Computed properties of Co4Mn2TiSb (P4/mmm)

Co4Mn2TiSb was built from Co2MnGa (Fm-3m) by replacing Ga by Ti, then making a 1 + 1 superlattice of Ti and Sb (001) planes.

How was it computed?
The geometry is from PBE (VASP, 500 eV cutoff) under symmetry constraints. Values from the machine-learned potential PET-OMat-S follow a separate relaxation.

Computing times, on virtual CPUs of a shared server
Method | k-points | One run
PBE (VASP) | 9×9×6 | 2.4 min on 4 CPUs
r2SCAN (VASP) | 9×9×6 | 7.1 min on 8 CPUs
PET-OMat-S | n/a | under 1 s on 1 CPU
One run is the wall time to compute the 8-atom cell from scratch, at fixed geometry with those k-points, plus any analysis of its bands, orbitals and charges, which differs between methods.

The density of states is a broadened average over interpolated bands, and can be 20% or more from the value at the Fermi level itself. The formation energy's elemental references include antiferromagnetic fcc Mn. The spins were started parallel, and another order may lie lower.

Where are the atoms?
The crystal is tetragonal (P4/mmm). Its primitive cell in extended XYZ format, in Å:
8
Lattice="4.1842 0 0 0 4.1842 0 0 0 5.9585" pbc="T T T"
Mn 2.092 2.092 0
Mn 0 0 2.979
Co 0 2.092 1.545
Co 2.092 0 4.413
Co 2.092 0 1.545
Co 0 2.092 4.413
Sb 0 0 0
Ti 2.092 2.092 2.979

What does the calculation predict?
Property | PBE | PET-OMat-S
Formation energy (eV/atom) | −0.202 | −0.201
Spin moment per atom (μB) | 1.37 | n/a
Volume per atom (Å³) | 13.04 | 13.01
Bulk modulus (GPa) | n/a | 152
Density of states within 0.4 eV of E_F (states/eV per atom) | 0.42 | n/a

It has no band gap in PBE, and the states at the Fermi level are mainly Co d and Mn d.

What is known of its stability?
At 0 K, PET-OMat-S finds no imaginary vibration in a supercell of 64 atoms.